Relaxed structures: Ta2SSe3

Sheets with different numbers of (001) layers were taken from layered Ta2SSe3, stacked as in the bulk. Indices refer to the conventional cell of the ordered crystal (Pm). On the hexagonal axes of the simpler crystal in which S and Se aren't told apart, (001) is of the type {0001}. Each sheet stands free in vacuum, and its atoms and in-plane lattice relaxed.

A sheet of Ta2SSe3 (Pm), 1 layer, relaxed in PBE+D3(BJ) (GPAW):
6
Lattice="3.4049 0 0 0 5.9063 0 0 0 16.3987" pbc="T T F"
Se 1.702 0.981 6.494
Se 0 3.946 6.58
Ta 0 0.058 8.24
Ta 1.702 2.898 8.246
S 1.702 0.968 9.763
Se 0 3.945 9.913

A sheet of Ta2SSe3 (Pm), 2 layers, relaxed in PBE+D3(BJ) (GPAW):
12
Lattice="3.3982 0 0 0 5.8962 0 0 0 22.6195" pbc="T T F"
Se 1.699 0.973 6.482
Se 0 3.938 6.567
Ta 0 0.059 8.234
Ta 1.699 2.885 8.233
S 1.699 0.964 9.761
Se 0 3.936 9.889
Se 1.699 2.906 12.737
Se 0 5.877 12.803
Ta 0 1.984 14.477
Ta 1.699 4.833 14.465
S 1.699 2.907 16
Se 0 5.865 16.148
